Relaxed structures: HfNi2B2

In HfNi2B2, one Hf atom in 5 was replaced by Ti or Zr. All runs used one cell of 25 atoms, in which the atoms and the lattice relaxed.

HfNi2B2 (I4/mmm), relaxed in r2SCAN+SOC:
{"group": "I4/mmm", "cell": {"a": 3.404, "c": 8.703}, "sites": [["B", "4e", 0, 0, 0.3989], ["Hf", "2a", 0, 0, 0], ["Ni", "4d", 0, 0.5, 0.25]]}

HfNi2B2 (I4/mmm), relaxed in HSE12s:
{"group": "I4/mmm", "cell": {"a": 3.396, "c": 8.697}, "sites": [["B", "4e", 0, 0, 0.4001], ["Hf", "2a", 0, 0, 0], ["Ni", "4d", 0, 0.5, 0.25]]}

HfNi2B2 (I4/mmm), relaxed in HSE06:
{"group": "I4/mmm", "cell": {"a": 3.409, "c": 8.682}, "sites": [["B", "4e", 0, 0, 0.3993], ["Hf", "2a", 0, 0, 0], ["Ni", "4d", 0, 0.5, 0.25]]}

Ti substituting for Hf in HfNi2B2 (I4/mmm), 1 in 5, relaxed in r2SCAN:
{"group": "I4/m", "cell": {"a": 7.575, "c": 8.676}, "sites": [["B", "4e", 0, 0, 0.3988], ["B", "16i", 0.0995, 0.7032, 0.101], ["Hf", "8h", 0.0999, 0.6993, 0.5], ["Ni", "4d", 0, 0.5, 0.25], ["Ni", "16i", 0.0996, 0.1989, 0.2486], ["Ti", "2a", 0, 0, 0]]}

Ti substituting for Hf in HfNi2B2 (I4/mmm), 1 in 5, relaxed in PBEsol:
{"group": "I4/m", "cell": {"a": 7.548, "c": 8.643}, "sites": [["B", "4e", 0, 0, 0.3985], ["B", "16i", 0.0996, 0.7031, 0.1013], ["Hf", "8h", 0.1, 0.6993, 0.5], ["Ni", "4d", 0, 0.5, 0.25], ["Ni", "16i", 0.0997, 0.199, 0.2486], ["Ti", "2a", 0, 0, 0]]}

Ti substituting for Hf in HfNi2B2 (I4/mmm), 1 in 5, relaxed in r2SCAN+SOC:
{"group": "I4/m", "cell": {"a": 7.572, "c": 8.677}, "sites": [["B", "4e", 0, 0, 0.3988], ["B", "16i", 0.0995, 0.7032, 0.1009], ["Hf", "8h", 0.0999, 0.6993, 0.5], ["Ni", "4d", 0, 0.5, 0.25], ["Ni", "16i", 0.0997, 0.199, 0.2486], ["Ti", "2a", 0, 0, 0]]}

Ti substituting for Hf in HfNi2B2 (I4/mmm), 1 in 5, relaxed in HSE12s:
{"group": "I4/m", "cell": {"a": 7.541, "c": 8.679}, "sites": [["B", "4e", 0, 0, 0.4], ["B", "16i", 0.0993, 0.7047, 0.0997], ["Hf", "8h", 0.0996, 0.6989, 0.5], ["Ni", "4d", 0, 0.5, 0.25], ["Ni", "16i", 0.0995, 0.199, 0.2487], ["Ti", "2a", 0, 0, 0]]}

Ti substituting for Hf in HfNi2B2 (I4/mmm), 1 in 5, relaxed in HSE06:
{"group": "I4/m", "cell": {"a": 7.574, "c": 8.657}, "sites": [["B", "4e", 0, 0, 0.3991], ["B", "16i", 0.0994, 0.704, 0.1005], ["Hf", "8h", 0.0998, 0.6991, 0.5], ["Ni", "4d", 0, 0.5, 0.25], ["Ni", "16i", 0.0995, 0.1989, 0.2485], ["Ti", "2a", 0, 0, 0]]}

Zr substituting for Hf in HfNi2B2 (I4/mmm), 1 in 5, relaxed in r2SCAN:
{"group": "I4/m", "cell": {"a": 7.628, "c": 8.708}, "sites": [["B", "4e", 0, 0, 0.3985], ["B", "16i", 0.1002, 0.699, 0.1014], ["Hf", "8h", 0.1004, 0.7001, 0.5], ["Ni", "4d", 0, 0.5, 0.25], ["Ni", "16i", 0.1001, 0.2002, 0.2506], ["Zr", "2a", 0, 0, 0]]}

Zr substituting for Hf in HfNi2B2 (I4/mmm), 1 in 5, relaxed in PBEsol:
{"group": "I4/m", "cell": {"a": 7.598, "c": 8.677}, "sites": [["B", "4e", 0, 0, 0.3983], ["B", "16i", 0.1001, 0.6991, 0.1017], ["Hf", "8h", 0.1004, 0.7, 0.5], ["Ni", "4d", 0, 0.5, 0.25], ["Ni", "16i", 0.1001, 0.2002, 0.2505], ["Zr", "2a", 0, 0, 0]]}

Zr substituting for Hf in HfNi2B2 (I4/mmm), 1 in 5, relaxed in r2SCAN+SOC:
{"group": "I4/m", "cell": {"a": 7.625, "c": 8.709}, "sites": [["B", "4e", 0, 0, 0.3986], ["B", "16i", 0.1002, 0.6989, 0.1013], ["Hf", "8h", 0.1004, 0.7001, 0.5], ["Ni", "4d", 0, 0.5, 0.25], ["Ni", "16i", 0.1001, 0.2003, 0.2507], ["Zr", "2a", 0, 0, 0]]}

Zr substituting for Hf in HfNi2B2 (I4/mmm), 1 in 5, relaxed in HSE12s:
{"group": "I4/m", "cell": {"a": 7.601, "c": 8.703}, "sites": [["B", "4e", 0, 0, 0.3998], ["B", "16i", 0.1, 0.6993, 0.1], ["Hf", "8h", 0.1004, 0.7, 0.5], ["Ni", "4d", 0, 0.5, 0.25], ["Ni", "16i", 0.1001, 0.2001, 0.2505], ["Zr", "2a", 0, 0, 0]]}

Zr substituting for Hf in HfNi2B2 (I4/mmm), 1 in 5, relaxed in HSE06:
{"group": "I4/m", "cell": {"a": 7.629, "c": 8.687}, "sites": [["B", "4e", 0, 0, 0.399], ["B", "16i", 0.1, 0.6993, 0.1008], ["Hf", "8h", 0.1004, 0.7, 0.5], ["Ni", "4d", 0, 0.5, 0.25], ["Ni", "16i", 0.1001, 0.2001, 0.2506], ["Zr", "2a", 0, 0, 0]]}
